Relaxed structures: WMoO6

The Mo and W atoms of WMoO6 were arranged in different patterns on the sites that they share. All patterns used one cell of 16 atoms with 4 of these sites, and the atoms and the lattice relaxed.

WMoO6 (P4/mmm), P4/mmm order with 67% unlike pairs, relaxed in r2SCAN (VASP):
{"group": "P4/mmm", "cell": {"a": 5.375, "c": 3.801}, "sites": [["Mo", "1a", 0, 0, 0], ["O", "1b", 0, 0, 0.5], ["O", "1d", 0.5, 0.5, 0.5], ["O", "4j", 0.2494, 0.2494, 0], ["W", "1c", 0.5, 0.5, 0]]}

WMoO6 (P4/mmm), P4/mmm order with 33% unlike pairs, relaxed in r2SCAN (VASP):
{"group": "P4/mmm", "cell": {"a": 3.801, "c": 7.602}, "sites": [["Mo", "1a", 0, 0, 0], ["O", "2e", 0, 0.5, 0.5], ["O", "2f", 0, 0.5, 0], ["O", "2g", 0, 0, 0.2494], ["W", "1b", 0, 0, 0.5]]}
